Relaxed structures: TiAuIn2

In TiAuIn2, every In atom was replaced by Zn or Tl. Each began in the structure of TiAuIn2, and the atoms and the lattice relaxed within its symmetry.

TiAuIn2 (P4/mmm), relaxed in LDA (VASP):
{"group": "P4/mmm", "cell": {"a": 4.255, "c": 4.021}, "sites": [["Au", "1c", 0.5, 0.5, 0], ["In", "2e", 0, 0.5, 0.5], ["Ti", "1a", 0, 0, 0]]}

TiAuIn2 (P4/mmm), relaxed in SCAN+rVV10 (VASP):
{"group": "P4/mmm", "cell": {"a": 4.257, "c": 4.091}, "sites": [["Au", "1c", 0.5, 0.5, 0], ["In", "2e", 0, 0.5, 0.5], ["Ti", "1a", 0, 0, 0]]}

TiAuIn2 (P4/mmm), relaxed in LAK (VASP):
{"group": "P4/mmm", "cell": {"a": 4.406, "c": 4.164}, "sites": [["Au", "1c", 0.5, 0.5, 0], ["In", "2e", 0, 0.5, 0.5], ["Ti", "1a", 0, 0, 0]]}

TiAuZn2 (P4/mmm), relaxed in LDA (VASP):
{"group": "P4/mmm", "cell": {"a": 3.868, "c": 3.959}, "sites": [["Au", "1c", 0.5, 0.5, 0], ["Ti", "1a", 0, 0, 0], ["Zn", "2e", 0, 0.5, 0.5]]}

TiAuZn2 (P4/mmm), relaxed in SCAN+rVV10 (VASP):
{"group": "P4/mmm", "cell": {"a": 3.856, "c": 4.054}, "sites": [["Au", "1c", 0.5, 0.5, 0], ["Ti", "1a", 0, 0, 0], ["Zn", "2e", 0, 0.5, 0.5]]}

TiAuTl2 (P4/mmm), unstable to distortion according to a learned potential, relaxed in PBEsol (GPAW):
{"group": "P4/mmm", "cell": {"a": 4.389, "c": 4.123}, "sites": [["Au", "1c", 0.5, 0.5, 0], ["Ti", "1a", 0, 0, 0], ["Tl", "2e", 0, 0.5, 0.5]]}

TiAuTl2 (P4/mmm), unstable to distortion according to a learned potential, relaxed in LDA (VASP):
{"group": "P4/mmm", "cell": {"a": 4.36, "c": 4.079}, "sites": [["Au", "1c", 0.5, 0.5, 0], ["Ti", "1a", 0, 0, 0], ["Tl", "2e", 0, 0.5, 0.5]]}

TiAuTl2 (P4/mmm), unstable to distortion according to a learned potential, relaxed in SCAN+rVV10 (VASP):
{"group": "P4/mmm", "cell": {"a": 4.388, "c": 4.123}, "sites": [["Au", "1c", 0.5, 0.5, 0], ["Ti", "1a", 0, 0, 0], ["Tl", "2e", 0, 0.5, 0.5]]}

TiAuTl2 (P4/mmm), unstable to distortion according to a learned potential, relaxed in LAK (VASP):
{"group": "P4/mmm", "cell": {"a": 4.616, "c": 4.203}, "sites": [["Au", "1c", 0.5, 0.5, 0], ["Ti", "1a", 0, 0, 0], ["Tl", "2e", 0, 0.5, 0.5]]}
